K2Na2H4SeS3 (Cm)

K2Na2H4SeS3 was derived from KNaH2S2 (Pm; itself made from NaHS by substitution) by replacing 25% of the S by Se in an ordered pattern.

Our DFT code relaxed the cell in r2SCAN, with our DFT code's soft PAW datasets, plane waves to 500 eV, Gaussian smearing of 0.02 eV. That geometry also served for the hybrid PBE0+D3(BJ) (our DFT code). A copy was also relaxed with PBE (our DFT code).

Computing times, on virtual CPUs of a shared Intel Xeon (Granite Rapids) server
Method | k-points | One run
r2SCAN (our DFT code) | 5×5×5 | 1.9 min on 2 CPUs
r2SCAN (VASP) | 5×5×5 | not given
PBE (our DFT code) | 5×5×5 | 3.2 min on 1 CPU
mBJ (VASP) | 5×5×5 | not given
PBE0+D3(BJ) (our DFT code) | 3×3×3 | 5.7 min on 2 CPUs
One run is the wall time to compute the 12-atom cell from scratch, at fixed geometry with those k-points, plus any analysis of its bands, orbitals and charges, which differs between methods.

The formation energy's elemental references include the S8 molecule.

Property | r2SCAN | PBE0+D3(BJ) | PBE
Band gap (eV) | 3.48 | 4.63 | 2.76
Formation energy (eV/atom) | −0.821 | n/a | −0.688
Volume per atom (Å³) | 21.05 | n/a | 22.05
Harmonic-mean electron mass (m_e) | 0.371 | n/a | 0.359
Harmonic-mean hole mass (m_e) | 0.96 | n/a | 0.98

In r2SCAN the gap is direct in this ordered cell; the valence edge is mainly S p and Se p. mBJ in the program VASP disagrees on the harmonic-mean electron mass, giving 0.602 m_e.

At 0 K, PBE finds a vibration that is very soft or unstable.

The crystal is monoclinic (Cm). Its primitive cell in extended XYZ format, in Å:
12
Lattice="-4.1932 -4.7689 -0.0576 -4.1932 4.7689 -0.0576 3.0122 0 -6.2753" pbc="T T T"
H 1.279 0 -3.654
H -2.95 0 -3.923
H -2.394 2.408 -2.468
H -2.394 -2.408 -2.468
Na 0.027 -2.306 -4.903
Na 0.027 2.306 -4.903
Se -6.1 0 -4.837
S -1.889 0 -4.751
S -3.44 2.4 -1.623
S -3.44 -2.4 -1.623
K -5.466 0 -1.522
K -1.311 0 -1.613